Triclinic Li2Ga2SiGe3O12 from first principles

This crystal was modelled from LiAlGe2O6 (C2/c; itself made from LiAlSi2O6 by substitution) by replacing 25% of the Ge by Si in an ordered pattern, then replacing Al by Ga.

How was it computed?
We optimised the atoms and lattice with plane-wave PBE in VASP. We then ran the hybrid PBE0 (VASP) on the result.

Computing times, on virtual CPUs of a shared server
Method | k-points | One run
PBE (VASP) | 3×3×4 | 3.9 min on 2 CPUs
PBE0 (VASP) | 2×2×2 | 7 min on 6 CPUs
One run is the wall time to compute the 20-atom cell from scratch, at fixed geometry with those k-points, plus any analysis of its bands, orbitals and charges, which differs between methods.

Where are the atoms?
The crystal is triclinic, P1 (No. 1), with a = 5.514 Å, b = 6.655 Å, c = 6.667 Å, α = 81.4°, β = 74.7°, γ = 74.1°. Its sites are Li (0.252, 0.270, 0.741), (0.785, 0.710, 0.262); O (0.351, 0.204, 0.025), (0.140, 0.983, 0.813), (0.635, 0.809, 0.986), (0.852, 0.010, 0.192), (0.201, 0.624, 0.095), (0.265, 0.937, 0.368), (0.805, 0.362, 0.918), (0.678, 0.096, 0.641), (0.431, 0.344, 0.363), (0.085, 0.605, 0.667), (0.586, 0.668, 0.598), (0.945, 0.380, 0.330); Ga (0.245, 0.900, 0.095), (0.740, 0.098, 0.911); Si (0.245, 0.383, 0.198); Ge (0.255, 0.805, 0.613), (0.756, 0.615, 0.801), (0.749, 0.197, 0.382).

What does the calculation predict?
Property | Method and value
Band gap (eV) | PBE gives 3.07, PBE0 gives 5.66
Formation energy (eV/atom) | PBE gives −1.950
Volume per atom (Å³) | PBE gives 11.31

In PBE the gap is indirect; the valence edge is mainly O p; the conduction edge is mainly O s, Ga s and Ge s.

What is known of its stability?
At 0 K, the machine-learned potential MACE-MPA-0 finds no imaginary vibration at the zone centre.